Relaxed structures: HfZr7N8

The amount of O in HfZr7N8 was varied, by putting it in place of one N atom (site 1 of 4) in cells of 48 and 16 atoms. In each cell the atoms and the lattice relaxed.

HfZr7N8 (P-6m2), relaxed in r2SCAN+SOC:
{"group": "P-6m2", "cell": {"a": 3.18, "c": 21.919}, "sites": [["Hf", "1f", "2/3", "1/3", 0.5], ["N", "2g", 0, 0, 0.0626], ["N", "2g", 0, 0, 0.1879], ["N", "2g", 0, 0, 0.3132], ["N", "2g", 0, 0, 0.4389], ["Zr", "1e", "2/3", "1/3", 0], ["Zr", "2h", "1/3", "2/3", 0.1252], ["Zr", "2h", "1/3", "2/3", 0.3756], ["Zr", "2i", "2/3", "1/3", 0.2504]]}

HfZr7N8 (P-6m2), relaxed in HSE12s:
{"group": "P-6m2", "cell": {"a": 3.164, "c": 21.735}, "sites": [["Hf", "1f", "2/3", "1/3", 0.5], ["N", "2g", 0, 0, 0.0626], ["N", "2g", 0, 0, 0.1878], ["N", "2g", 0, 0, 0.3129], ["N", "2g", 0, 0, 0.4385], ["Zr", "1e", "2/3", "1/3", 0], ["Zr", "2h", "1/3", "2/3", 0.1251], ["Zr", "2h", "1/3", "2/3", 0.3753], ["Zr", "2i", "2/3", "1/3", 0.2502]]}

O substituting for N (site 1 of 4) in HfZr7N8 (P-6m2), 4.17% O, relaxed in r2SCAN:
{"group": "P31m", "cell": {"a": 5.507, "c": 21.942}, "sites": [["Hf", "3c", 0, 0.6618, 0.4986], ["N", "1a", 0, 0, 0.0627], ["N", "1a", 0, 0, 0.188], ["N", "1a", 0, 0, 0.3136], ["N", "1a", 0, 0, 0.4405], ["N", "1a", 0, 0, 0.6857], ["N", "1a", 0, 0, 0.8119], ["N", "1a", 0, 0, 0.9374], ["N", "2b", "1/3", "2/3", 0.0627], ["N", "2b", "1/3", "2/3", 0.1879], ["N", "2b", "1/3", "2/3", 0.3132], ["N", "2b", "1/3", "2/3", 0.4387], ["N", "2b", "1/3", "2/3", 0.561], ["N", "2b", "1/3", "2/3", 0.687], ["N", "2b", "1/3", "2/3", 0.8121], ["N", "2b", "1/3", "2/3", 0.9374], ["O", "1a", 0, 0, 0.561], ["Zr", "3c", 0, 0.333, 0.3753], ["Zr", "3c", 0, 0.3333, 0.1252], ["Zr", "3c", 0, 0.3334, 0.875], ["Zr", "3c", 0, 0.3377, 0.6256], ["Zr", "3c", 0, 0.6666, 0.2501], ["Zr", "3c", 0, 0.6667, 0], ["Zr", "3c", 0, 0.667, 0.7499]]}

O substituting for N (site 1 of 4) in HfZr7N8 (P-6m2), 4.17% O, relaxed in PBEsol:
{"group": "P31m", "cell": {"a": 5.468, "c": 21.761}, "sites": [["Hf", "3c", 0, 0.662, 0.4987], ["N", "1a", 0, 0, 0.0626], ["N", "1a", 0, 0, 0.1879], ["N", "1a", 0, 0, 0.3135], ["N", "1a", 0, 0, 0.4402], ["N", "1a", 0, 0, 0.6857], ["N", "1a", 0, 0, 0.8119], ["N", "1a", 0, 0, 0.9374], ["N", "2b", "1/3", "2/3", 0.0626], ["N", "2b", "1/3", "2/3", 0.1879], ["N", "2b", "1/3", "2/3", 0.3132], ["N", "2b", "1/3", "2/3", 0.4386], ["N", "2b", "1/3", "2/3", 0.5613], ["N", "2b", "1/3", "2/3", 0.687], ["N", "2b", "1/3", "2/3", 0.8121], ["N", "2b", "1/3", "2/3", 0.9374], ["O", "1a", 0, 0, 0.5613], ["Zr", "3c", 0, 0.333, 0.3752], ["Zr", "3c", 0, 0.3333, 0.1252], ["Zr", "3c", 0, 0.3334, 0.875], ["Zr", "3c", 0, 0.3376, 0.6257], ["Zr", "3c", 0, 0.6666, 0.2501], ["Zr", "3c", 0, 0.6667, 0], ["Zr", "3c", 0, 0.667, 0.7499]]}

O substituting for N (site 1 of 4) in HfZr7N8 (P-6m2), 4.17% O, relaxed in r2SCAN+SOC:
{"group": "P31m", "cell": {"a": 5.506, "c": 21.939}, "sites": [["Hf", "3c", 0, 0.6618, 0.4986], ["N", "1a", 0, 0, 0.0627], ["N", "1a", 0, 0, 0.188], ["N", "1a", 0, 0, 0.3136], ["N", "1a", 0, 0, 0.4405], ["N", "1a", 0, 0, 0.6856], ["N", "1a", 0, 0, 0.8118], ["N", "1a", 0, 0, 0.9374], ["N", "2b", "1/3", "2/3", 0.0627], ["N", "2b", "1/3", "2/3", 0.1879], ["N", "2b", "1/3", "2/3", 0.3133], ["N", "2b", "1/3", "2/3", 0.4388], ["N", "2b", "1/3", "2/3", 0.561], ["N", "2b", "1/3", "2/3", 0.6869], ["N", "2b", "1/3", "2/3", 0.8121], ["N", "2b", "1/3", "2/3", 0.9374], ["O", "1a", 0, 0, 0.561], ["Zr", "3c", 0, 0.333, 0.3753], ["Zr", "3c", 0, 0.3333, 0.1252], ["Zr", "3c", 0, 0.3334, 0.875], ["Zr", "3c", 0, 0.3377, 0.6256], ["Zr", "3c", 0, 0.6666, 0.2501], ["Zr", "3c", 0, 0.6667, 0], ["Zr", "3c", 0, 0.667, 0.7499]]}

O substituting for N (site 1 of 4) in HfZr7N8 (P-6m2), 4.17% O, relaxed in HSE06:
{"group": "P31m", "cell": {"a": 5.489, "c": 21.774}, "sites": [["Hf", "3c", 0, 0.6618, 0.4986], ["N", "1a", 0, 0, 0.0626], ["N", "1a", 0, 0, 0.1878], ["N", "1a", 0, 0, 0.3133], ["N", "1a", 0, 0, 0.44], ["N", "1a", 0, 0, 0.6859], ["N", "1a", 0, 0, 0.812], ["N", "1a", 0, 0, 0.9374], ["N", "2b", "1/3", "2/3", 0.0626], ["N", "2b", "1/3", "2/3", 0.1878], ["N", "2b", "1/3", "2/3", 0.313], ["N", "2b", "1/3", "2/3", 0.4383], ["N", "2b", "1/3", "2/3", 0.5614], ["N", "2b", "1/3", "2/3", 0.6872], ["N", "2b", "1/3", "2/3", 0.8122], ["N", "2b", "1/3", "2/3", 0.9374], ["O", "1a", 0, 0, 0.5614], ["Zr", "3c", 0, 0.333, 0.375], ["Zr", "3c", 0, 0.3333, 0.1251], ["Zr", "3c", 0, 0.3334, 0.8751], ["Zr", "3c", 0, 0.3377, 0.6259], ["Zr", "3c", 0, 0.6666, 0.25], ["Zr", "3c", 0, 0.6667, 0], ["Zr", "3c", 0, 0.667, 0.7501]]}

O substituting for N (site 1 of 4) in HfZr7N8 (P-6m2), 4.17% O, relaxed in HSE12s:
{"group": "P31m", "cell": {"a": 5.479, "c": 21.745}, "sites": [["Hf", "3c", 0, 0.662, 0.4987], ["N", "1a", 0, 0, 0.0626], ["N", "1a", 0, 0, 0.1878], ["N", "1a", 0, 0, 0.3133], ["N", "1a", 0, 0, 0.44], ["N", "1a", 0, 0, 0.6859], ["N", "1a", 0, 0, 0.812], ["N", "1a", 0, 0, 0.9374], ["N", "2b", "1/3", "2/3", 0.0626], ["N", "2b", "1/3", "2/3", 0.1878], ["N", "2b", "1/3", "2/3", 0.313], ["N", "2b", "1/3", "2/3", 0.4383], ["N", "2b", "1/3", "2/3", 0.5615], ["N", "2b", "1/3", "2/3", 0.6872], ["N", "2b", "1/3", "2/3", 0.8122], ["N", "2b", "1/3", "2/3", 0.9374], ["O", "1a", 0, 0, 0.5614], ["Zr", "3c", 0, 0.333, 0.375], ["Zr", "3c", 0, 0.3333, 0.1251], ["Zr", "3c", 0, 0.3334, 0.8751], ["Zr", "3c", 0, 0.3377, 0.6259], ["Zr", "3c", 0, 0.6666, 0.25], ["Zr", "3c", 0, 0.6667, 0], ["Zr", "3c", 0, 0.667, 0.7501]]}

O substituting for N (site 1 of 4) in HfZr7N8 (P-6m2), 12.5% O, relaxed in r2SCAN:
16
Lattice="3.1749 0 0 -1.5874 2.7495 0 0 0 22.0366" pbc="T T T"
Zr 1.587 0.917 0.012
N 0 0 1.382
Zr 0 1.833 2.75
N 0 0 4.134
Zr 1.587 0.917 5.501
N 0 0 6.897
Zr 0 1.833 8.236
N 0 0 9.676
Hf 1.587 0.917 10.922
O 0 0 12.359
Zr 0 1.833 13.839
N 0 0 15.139
Zr 1.587 0.917 16.559
N 0 0 17.91
Zr 0 1.833 19.292
N 0 0 20.666

O substituting for N (site 1 of 4) in HfZr7N8 (P-6m2), 12.5% O, relaxed in PBEsol:
16
Lattice="3.154 0 0 -1.577 2.7314 0 0 0 21.8335" pbc="T T T"
Zr 1.577 0.91 0.008
N 0 0 1.367
Zr 0 1.821 2.727
N 0 0 4.096
Zr 1.577 0.91 5.451
N 0 0 6.833
Zr 0 1.821 8.165
N 0 0 9.591
Hf 1.577 0.91 10.834
O 0 0 12.253
Zr 0 1.821 13.706
N 0 0 14.991
Zr 1.577 0.91 16.4
N 0 0 17.742
Zr 0 1.821 19.114
N 0 0 20.473

O substituting for N (site 1 of 4) in HfZr7N8 (P-6m2), 12.5% O, relaxed in r2SCAN+SOC:
16
Lattice="3.1747 0 0 -1.5874 2.7494 0 0 0 22.0351" pbc="T T T"
Zr 1.587 0.916 0.011
N 0 0 1.381
Zr 0 1.833 2.75
N 0 0 4.133
Zr 1.587 0.916 5.501
N 0 0 6.897
Zr 0 1.833 8.236
N 0 0 9.677
Hf 1.587 0.916 10.922
O 0 0 12.358
Zr 0 1.833 13.838
N 0 0 15.137
Zr 1.587 0.916 16.557
N 0 0 17.909
Zr 0 1.833 19.291
N 0 0 20.664

O substituting for N (site 1 of 4) in HfZr7N8 (P-6m2), 12.5% O, relaxed in HSE06:
16
Lattice="3.1653 0 0 -1.5826 2.7412 0 0 0 21.8624" pbc="T T T"
Zr 1.583 0.914 0.015
N 0 0 1.371
Zr 0 1.827 2.724
N 0 0 4.1
Zr 1.583 0.914 5.455
N 0 0 6.84
Zr 0 1.827 8.163
N 0 0 9.587
Hf 1.583 0.914 10.835
O 0 0 12.268
Zr 0 1.827 13.737
N 0 0 15.027
Zr 1.583 0.914 16.435
N 0 0 17.769
Zr 0 1.827 19.138
N 0 0 20.504

O substituting for N (site 1 of 4) in HfZr7N8 (P-6m2), 12.5% O, relaxed in HSE12s:
16
Lattice="3.1593 0 0 -1.5797 2.736 0 0 0 21.8297" pbc="T T T"
Zr 1.58 0.912 0.013
N 0 0 1.368
Zr 0 1.824 2.721
N 0 0 4.093
Zr 1.58 0.912 5.448
N 0 0 6.829
Zr 0 1.824 8.153
N 0 0 9.574
Hf 1.58 0.912 10.823
O 0 0 12.251
Zr 0 1.824 13.714
N 0 0 15.002
Zr 1.58 0.912 16.408
N 0 0 17.742
Zr 0 1.824 19.11
N 0 0 20.472
